Relaxed structures: Co2Ge

Films of Co2Ge with (001) faces were cut to different thicknesses. Each has the bulk's composition, and bare surfaces. The in-plane lattice was held at the bulk's, and all atoms relaxed.

Co2Ge (P4/nmm), spin-polarized, relaxed in r2SCAN:
{"group": "P4/nmm", "origin": 2, "cell": {"a": 3.532, "c": 5.893}, "sites": [["Co", "2a", 0.25, 0.75, 0], ["Co", "2c", 0.25, 0.25, 0.6794], ["Ge", "2c", 0.25, 0.25, 0.2805]]}

Co2Ge (P4/nmm), spin-polarized, relaxed in r2SCAN+rVV10:
{"group": "P4/nmm", "origin": 2, "cell": {"a": 3.518, "c": 5.87}, "sites": [["Co", "2a", 0.25, 0.75, 0], ["Co", "2c", 0.25, 0.25, 0.6787], ["Ge", "2c", 0.25, 0.25, 0.28]]}

The (001) surface of Co2Ge (P4/nmm), 5.8 Å film, spin-polarized, relaxed in r2SCAN:
6
Lattice="3.532 0 0 0 3.532 0 0 0 16.7956" pbc="T T F"
Ge 1.766 0 6.656
Co 0 1.766 6.666
Co 0 0 8.398
Co 1.766 1.766 8.398
Co 1.766 0 10.129
Ge 0 1.766 10.14

The (001) surface of Co2Ge (P4/nmm), 5.8 Å film, spin-polarized, relaxed in PBEsol:
6
Lattice="3.4916 0 0 0 3.4916 0 0 0 16.7956" pbc="T T F"
Ge 1.746 0 6.648
Co 0 1.746 6.676
Co 0 0 8.398
Co 1.746 1.746 8.398
Co 1.746 0 10.119
Ge 0 1.746 10.148

The (001) surface of Co2Ge (P4/nmm), 5.8 Å film, spin-polarized, relaxed in r2SCAN+rVV10:
6
Lattice="3.5171 0 0 0 3.5171 0 0 0 16.7956" pbc="T T F"
Ge 1.759 0 6.653
Co 0 1.759 6.665
Co 0 0 8.398
Co 1.759 1.759 8.398
Co 1.759 0 10.131
Ge 0 1.759 10.142

The (001) surface of Co2Ge (P4/nmm), 11.7 Å film, spin-polarized, relaxed in r2SCAN:
12
Lattice="3.532 0 0 0 3.532 0 0 0 22.6219" pbc="T T F"
Ge 1.766 0 6.612
Co 0 1.766 6.639
Co 0 0 8.369
Co 1.766 1.766 8.369
Ge 0 1.766 10.038
Co 1.766 0 10.233
Co 0 1.766 12.389
Ge 1.766 0 12.584
Co 0 0 14.253
Co 1.766 1.766 14.253
Co 1.766 0 15.983
Ge 0 1.766 16.01

The (001) surface of Co2Ge (P4/nmm), 11.7 Å film, spin-polarized, relaxed in PBEsol:
12
Lattice="3.4916 0 0 0 3.4916 0 0 0 22.6219" pbc="T T F"
Ge 1.746 0 6.671
Co 0 1.746 6.662
Co 0 0 8.401
Co 1.746 1.746 8.401
Ge 0 1.746 10.035
Co 1.746 0 10.268
Co 0 1.746 12.354
Ge 1.746 0 12.587
Co 0 0 14.221
Co 1.746 1.746 14.221
Co 1.746 0 15.96
Ge 0 1.746 15.951

The (001) surface of Co2Ge (P4/nmm), 11.7 Å film, spin-polarized, relaxed in r2SCAN+rVV10:
12
Lattice="3.5171 0 0 0 3.5171 0 0 0 22.6219" pbc="T T F"
Ge 1.759 0 6.621
Co 0 1.759 6.644
Co 0 0 8.378
Co 1.759 1.759 8.378
Ge 0 1.759 10.042
Co 1.759 0 10.238
Co 0 1.759 12.384
Ge 1.759 0 12.58
Co 0 0 14.244
Co 1.759 1.759 14.244
Co 1.759 0 15.977
Ge 0 1.759 16.001

The (001) surface of Co2Ge (P4/nmm), 17.5 Å film, spin-polarized, relaxed in r2SCAN:
18
Lattice="3.532 0 0 0 3.532 0 0 0 28.4483" pbc="T T F"
Ge 1.766 0 6.59
Co 0 1.766 6.606
Co 0 0 8.338
Co 1.766 1.766 8.338
Ge 0 1.766 9.99
Co 1.766 0 10.209
Co 0 1.766 12.337
Ge 1.766 0 12.559
Co 0 0 14.224
Co 1.766 1.766 14.224
Ge 0 1.766 15.889
Co 1.766 0 16.112
Co 0 1.766 18.239
Ge 1.766 0 18.458
Co 0 0 20.11
Co 1.766 1.766 20.11
Co 1.766 0 21.843
Ge 0 1.766 21.858

The (001) surface of Co2Ge (P4/nmm), 17.5 Å film, spin-polarized, relaxed in PBEsol:
18
Lattice="3.4916 0 0 0 3.4916 0 0 0 28.4483" pbc="T T F"
Ge 1.746 0 6.677
Co 0 1.746 6.666
Co 0 0 8.404
Co 1.746 1.746 8.404
Ge 0 1.746 10.032
Co 1.746 0 10.283
Co 0 1.746 12.341
Ge 1.746 0 12.608
Co 0 0 14.224
Co 1.746 1.746 14.224
Ge 0 1.746 15.84
Co 1.746 0 16.108
Co 0 1.746 18.165
Ge 1.746 0 18.416
Co 0 0 20.044
Co 1.746 1.746 20.044
Co 1.746 0 21.783
Ge 0 1.746 21.772

The (001) surface of Co2Ge (P4/nmm), 17.5 Å film, spin-polarized, relaxed in r2SCAN+rVV10:
18
Lattice="3.5171 0 0 0 3.5171 0 0 0 28.4483" pbc="T T F"
Ge 1.759 0 6.597
Co 0 1.759 6.615
Co 0 0 8.35
Co 1.759 1.759 8.35
Ge 0 1.759 10.003
Co 1.759 0 10.22
Co 0 1.759 12.341
Ge 1.759 0 12.562
Co 0 0 14.224
Co 1.759 1.759 14.224
Ge 0 1.759 15.887
Co 1.759 0 16.107
Co 0 1.759 18.229
Ge 1.759 0 18.445
Co 0 0 20.098
Co 1.759 1.759 20.098
Co 1.759 0 21.833
Ge 0 1.759 21.852
